Relaxed structures: CdZnSe2

The amount of Cl in CdZnSe2 was varied, by putting it in place of one Se atom (next to 1 Cd and 3 Zn) in cells of 36, 16 and 8 atoms. In each cell the atoms and the lattice relaxed.

Cl substituting for Se (next to 1 Cd and 3 Zn) in CdZnSe2 (P3m1), 5.56% Cl, relaxed in PBEsol (GPAW):
{"group": "R3m", "cell": {"a": 12.45, "c": 20.466}, "sites": [["Cd", "3a", 0, 0, 0.1131], ["Cd", "3a", 0, 0, 0.4416], ["Cd", "3a", 0, 0, 0.7756], ["Cd", "18c", 0.001, 0.3336, 0.443], ["Cl", "3a", 0, 0, 0.9803], ["Se", "3a", 0, 0, 0.3135], ["Se", "3a", 0, 0, 0.6475], ["Se", "9b", 0.11, 0.555, 0.825], ["Se", "9b", 0.1107, 0.2213, 0.8263], ["Se", "9b", 0.1107, 0.2215, 0.4922], ["Se", "18c", 0.0018, 0.3347, 0.3146], ["Zn", "9b", 0.0955, 0.5478, 0.611], ["Zn", "9b", 0.1107, 0.2213, 0.6114], ["Zn", "9b", 0.1108, 0.2216, 0.2786]]}

Cl substituting for Se (next to 1 Cd and 3 Zn) in CdZnSe2 (P3m1), 12.5% Cl, relaxed in PBEsol (GPAW):
16
Lattice="-6.826 -3.6155 -2.0909 -6.826 3.6185 2.0857 -0.0021 -0.0041 -8.3461" pbc="T T T"
Se -7.803 -2.397 -8.341
Zn -3.42 1.149 -6.364
Se -7.803 1.188 -6.271
Zn -10.246 1.321 -6.268
Cl -10.983 -1.221 -6.238
Cd -6.794 -1.216 -6.247
Se -4.164 -1.215 -6.248
Se -7.823 -2.411 -4.178
Cd -6.869 2.419 -4.189
Se -10.99 -1.179 -2.098
Cd -6.796 -1.22 -2.1
Se -4.164 -1.212 -2.113
Zn -10.211 1.209 -2.094
Se -7.764 1.202 -2.081
Zn -3.432 1.149 -1.99
Cd -6.796 2.429 0.007

Cl substituting for Se (next to 1 Cd and 3 Zn) in CdZnSe2 (P3m1), 25% Cl, relaxed in PBEsol (GPAW):
8
Lattice="0 3.6649 2.1159 0 -3.6649 2.1159 13.4411 0 0" pbc="T T T"
Cl 2.59 -1.222 2.116
Cd 6.765 -1.222 2.116
Se 9.406 -1.222 2.116
Cd 13.375 -1.222 2.116
Zn 3.339 1.222 2.116
Se 5.799 1.222 2.116
Zn 10.037 1.222 2.116
Se 12.534 1.222 2.116
